Relaxed structures: Zn8NiP15

A second Ni atom was put on P sites at different distances from the first, in Ni-doped ZnP2. All runs used one cell of 24 atoms, in which the atoms and the lattice relaxed.

Zn8NiP15 (P1), relaxed in r2SCAN:
24
Lattice="-0.0419 7.2288 0.0508 -1.6857 0.0599 7.3695 8.8409 -0.0504 -0.0827" pbc="T T T"
P 6.633 0.117 0.385
P 6.538 3.48 0.441
P 7.948 1.836 0.73
Zn 7.843 5.396 0.78
Zn 2.99 4.323 1.638
P 2.9 6.723 1.658
Zn 4.91 0.676 2.006
P 4.996 3.069 1.987
Zn 0.042 1.783 2.926
P -0.031 5.464 2.974
P 1.295 3.748 3.215
P 1.376 7.123 3.219
P 5.813 3.485 4.023
P 5.78 0.102 4.188
P 7.156 1.799 4.402
Zn 7.101 5.418 4.511
P 2.163 4.075 5.188
Zn 2.212 6.479 5.386
Zn 4.097 2.909 5.605
P 4.212 0.52 5.706
Zn -0.808 1.92 6.658
Ni 0.629 3.908 6.673
P -0.876 5.367 6.764
P 0.442 7.139 6.989

Zn8NiP15 (P1), relaxed in PBEsol:
24
Lattice="-0.1033 7.1926 0.0818 -1.6762 0.1069 7.199 8.8837 -0.1256 -0.0593" pbc="T T T"
P 6.635 0.071 0.448
P 6.544 3.394 0.45
P 7.982 1.766 0.719
Zn 7.742 5.334 0.858
Zn 2.949 4.229 1.485
P 2.873 6.634 1.669
Zn 4.905 0.648 1.999
P 4.971 3.01 1.955
Zn 0.059 1.744 2.876
P -0.042 5.386 2.959
P 1.323 3.68 3.117
P 1.333 7.057 3.205
P 5.852 3.415 3.956
P 5.828 0.044 4.126
P 7.197 1.739 4.35
Zn 7.094 5.338 4.46
P 2.225 3.964 5.096
Zn 2.147 6.355 5.358
Zn 4.15 2.83 5.477
P 4.213 0.463 5.594
Ni 0.566 4.166 6.362
Zn -0.671 2.13 6.552
P -0.997 5.484 6.716
P 0.371 7.206 6.869

Zn8NiP15 (P1), relaxed in r2SCAN+rVV10:
24
Lattice="-0.0446 7.1987 0.0528 -1.6802 0.0626 7.3379 8.8161 -0.0537 -0.0814" pbc="T T T"
P 6.611 0.111 0.388
P 6.516 3.468 0.435
P 7.926 1.828 0.727
Zn 7.816 5.373 0.782
Zn 2.979 4.303 1.627
P 2.892 6.695 1.656
Zn 4.896 0.671 1.999
P 4.974 3.056 1.976
Zn 0.04 1.773 2.915
P -0.035 5.442 2.965
P 1.29 3.728 3.195
P 1.372 7.098 3.214
P 5.794 3.473 4.007
P 5.764 0.095 4.168
P 7.137 1.79 4.389
Zn 7.079 5.393 4.496
P 2.164 4.053 5.162
Zn 2.202 6.448 5.373
Zn 4.088 2.891 5.58
P 4.196 0.512 5.681
Zn -0.797 1.926 6.635
Ni 0.631 3.897 6.641
P -0.877 5.348 6.74
P 0.44 7.12 6.96

Zn4NiP7 (P1), close pair, relaxed in r2SCAN:
24
Lattice="-0.1012 7.0076 -0.0739 -1.5811 -0.0499 7.1669 8.7697 -0.1202 0.0332" pbc="T T T"
P 6.702 -0.032 0.394
Zn 8.118 5.118 0.426
P 6.364 3.364 0.511
P 7.826 1.804 0.752
Zn 2.794 3.907 1.404
P 2.786 6.343 1.385
P 4.799 2.826 1.945
Zn 4.985 0.378 2.006
P -0.107 5.218 2.745
Zn -0.028 1.671 2.819
P 1.305 6.842 2.989
P 1.235 3.554 3.157
P 5.555 3.336 3.967
P 5.805 -0.074 4.22
P 6.985 1.752 4.375
Zn 7.158 5.117 4.685
Zn 2.099 6.252 5.142
P 1.843 3.917 5.249
P 4.191 0.333 5.633
Zn 3.881 2.718 5.58
Zn -1.138 2.973 6.353
Ni 1.113 2.372 6.531
Ni 0.212 5.089 6.53
P 0.666 0.266 6.792

Zn4NiP7 (P1), close pair, relaxed in PBEsol:
24
Lattice="-0.1198 7.0446 -0.0271 -1.6073 0.0006 7.0789 8.5284 -0.1483 -0.0534" pbc="T T T"
P 6.559 -0.059 0.303
P 6.245 3.342 0.332
Zn 7.905 5.1 0.305
P 7.702 1.783 0.624
P 2.604 6.423 1.373
Zn 2.616 4.053 1.47
P 4.584 2.728 1.636
Zn 4.838 0.319 1.881
P -0.26 5.239 2.729
Zn -0.056 1.696 2.814
P 1.151 6.864 3.004
P 1.113 3.619 3.214
P 5.232 3.351 3.741
P 5.608 -0.058 4.089
P 6.707 1.823 4.241
Zn 6.856 5.134 4.629
Zn 1.907 6.293 5.142
P 1.559 3.956 5.339
Zn 3.649 2.707 5.384
P 3.984 0.354 5.483
Zn -0.873 2.943 6.284
Ni 0.092 5.26 6.512
P 0.528 0.442 6.646
Ni 1.486 2.405 6.832

Zn4NiP7 (P1), close pair, relaxed in r2SCAN+rVV10:
24
Lattice="-0.1 6.9859 -0.0738 -1.5749 -0.05 7.1398 8.7227 -0.1191 0.0303" pbc="T T T"
P 6.669 -0.038 0.391
Zn 8.086 5.102 0.407
P 6.331 3.358 0.5
P 7.791 1.798 0.744
Zn 2.773 3.901 1.4
P 2.772 6.322 1.379
P 4.765 2.811 1.926
Zn 4.96 0.369 1.996
P -0.122 5.203 2.73
Zn -0.031 1.662 2.81
P 1.295 6.823 2.979
P 1.222 3.543 3.144
P 5.515 3.331 3.946
P 5.773 -0.079 4.201
P 6.946 1.75 4.358
Zn 7.121 5.1 4.679
Zn 2.082 6.232 5.122
P 1.828 3.909 5.229
P 4.161 0.331 5.609
Zn 3.852 2.705 5.552
Zn -1.114 2.962 6.33
Ni 1.137 2.366 6.526
Ni 0.208 5.08 6.508
P 0.652 0.274 6.763

Zn4NiP7 (P1), middle pair, relaxed in r2SCAN:
24
Lattice="-0.1446 7.183 0.1528 -1.7444 0.1845 7.3613 8.8212 -0.1759 -0.1587" pbc="T T T"
P 6.565 0.013 0.399
P 6.491 3.346 0.397
P 7.915 1.705 0.681
Zn 7.693 5.287 0.828
Zn 2.883 4.291 1.554
P 2.721 6.684 1.705
Zn 4.855 0.644 1.981
P 4.931 3.032 1.955
Zn -0.027 1.737 2.968
P -0.127 5.39 3.067
P 1.241 3.688 3.186
P 1.237 7.051 3.297
P 5.763 3.37 4.004
P 5.696 -0.007 4.18
P 7.092 1.665 4.388
Zn 7.033 5.309 4.547
P 2.034 3.82 5.218
Zn 2.115 6.22 5.411
Zn 4.046 2.829 5.548
P 4.109 0.449 5.694
Ni 0.469 4.38 6.502
Zn -0.827 2.38 6.709
P -1.04 5.708 6.962
Ni 0.32 7.307 7.085

Zn4NiP7 (P1), middle pair, relaxed in PBEsol:
24
Lattice="-0.1505 7.1452 0.1971 -1.731 0.2314 7.3255 8.7069 -0.1853 -0.1699" pbc="T T T"
P 6.468 0.019 0.402
P 6.409 3.326 0.366
P 7.841 1.695 0.653
Zn 7.562 5.263 0.854
Zn 2.83 4.279 1.526
P 2.689 6.646 1.752
P 4.852 3.023 1.934
Zn 4.799 0.654 1.99
Zn -0.036 1.726 2.953
P -0.153 5.364 3.087
P 1.22 3.67 3.162
P 1.214 7.021 3.337
P 5.672 3.361 3.989
P 6.999 1.657 4.367
P 5.468 7.118 4.366
Zn 6.962 5.257 4.607
P 1.939 3.777 5.215
Zn 3.963 2.823 5.516
Zn 2.03 6.191 5.459
P 4.019 0.466 5.662
Ni 0.405 4.467 6.461
Zn -0.774 2.392 6.662
Ni 0.541 0.246 6.897
P -1.015 5.854 7.015

Zn4NiP7 (P1), middle pair, relaxed in r2SCAN+rVV10:
24
Lattice="-0.1495 7.1496 0.1717 -1.7336 0.2052 7.328 8.7815 -0.1824 -0.1548" pbc="T T T"
P 6.53 0.006 0.41
P 6.465 3.333 0.389
P 7.884 1.692 0.68
Zn 7.658 5.263 0.84
Zn 2.869 4.278 1.547
P 2.709 6.662 1.722
P 4.905 3.028 1.946
Zn 4.833 0.648 1.983
Zn -0.032 1.727 2.959
P -0.132 5.366 3.068
P 1.236 3.667 3.173
P 1.23 7.024 3.311
P 5.733 3.36 3.994
P 5.665 -0.016 4.167
P 7.058 1.655 4.38
Zn 7.002 5.28 4.555
P 2.003 3.78 5.21
Zn 2.087 6.185 5.426
Zn 4.022 2.817 5.526
P 4.079 0.447 5.676
Ni 0.455 4.395 6.481
Zn -0.806 2.381 6.683
Ni 0.5 0.187 6.893
P -1.022 5.754 6.949

Zn4NiP7 (P1), far pair, relaxed in r2SCAN:
24
Lattice="-0.3909 7.2115 0.1612 -1.6379 0.2541 7.3151 8.582 -0.4823 -0.0846" pbc="T T T"
P 6.295 -0.241 0.508
P 6.214 3.022 0.506
P 7.696 1.433 0.748
Zn 7.174 5.081 0.931
Zn 2.879 3.811 1.342
Ni 1.741 5.939 1.598
Zn 4.368 0.125 2.049
P 4.7 2.568 2.032
Zn 0.139 1.892 2.895
P -0.169 5.673 3.028
P 1.648 0.081 3.165
P 1.227 3.993 3.183
P 5.563 3.087 4.002
P 6.977 1.456 4.381
P 5.194 6.971 4.388
Zn 6.66 5.081 4.573
P 1.956 4.044 5.273
Zn 1.766 6.427 5.532
Zn 3.844 2.717 5.603
P 4.095 0.336 5.748
Ni 0.33 4.552 6.544
Zn -0.664 2.344 6.627
P 0.628 0.282 6.949
P -1.231 5.914 6.936

Zn4NiP7 (P1), far pair, relaxed in PBEsol:
24
Lattice="-0.3989 7.1785 0.2005 -1.6024 0.2975 7.2739 8.4365 -0.4981 -0.0773" pbc="T T T"
P 6.132 -0.235 0.545
P 6.093 2.979 0.508
P 7.588 1.403 0.737
Zn 6.951 5.044 1.001
Zn 2.838 3.758 1.3
Ni 1.713 5.869 1.615
Zn 4.238 0.101 2.092
P 4.608 2.508 2.056
Zn 0.186 1.901 2.857
P -0.175 5.682 3.015
P 1.693 0.106 3.119
P 1.218 4.007 3.158
P 5.486 3.069 4.005
P 6.905 1.435 4.365
P 5.125 6.91 4.431
Zn 6.618 5.016 4.644
P 1.864 4.043 5.279
Zn 1.712 6.417 5.518
Zn 3.753 2.722 5.583
P 4.024 0.361 5.727
Ni 0.255 4.659 6.533
Zn -0.599 2.406 6.577
P 0.676 0.353 6.924
P -1.279 6.041 6.975

Zn4NiP7 (P1), far pair, relaxed in r2SCAN+rVV10:
24
Lattice="-0.4032 7.1829 0.1732 -1.6209 0.2695 7.2896 8.5254 -0.4983 -0.0775" pbc="T T T"
P 6.234 -0.257 0.527
P 6.164 2.992 0.509
P 7.647 1.407 0.752
Zn 7.095 5.046 0.96
Zn 2.863 3.788 1.327
Ni 1.726 5.902 1.601
P 4.657 2.534 2.037
Zn 4.311 0.101 2.057
Zn 0.155 1.894 2.879
P -0.176 5.667 3.027
P 1.667 0.096 3.148
P 1.22 3.992 3.169
P 5.527 3.064 3.997
P 6.944 1.436 4.372
P 5.151 6.922 4.394
Zn 6.622 5.043 4.588
P 1.928 4.028 5.265
Zn 1.74 6.408 5.522
Zn 3.81 2.7 5.59
P 4.073 0.33 5.74
Ni 0.31 4.571 6.529
Zn -0.648 2.359 6.602
P 0.645 0.309 6.928
P -1.247 5.934 6.931
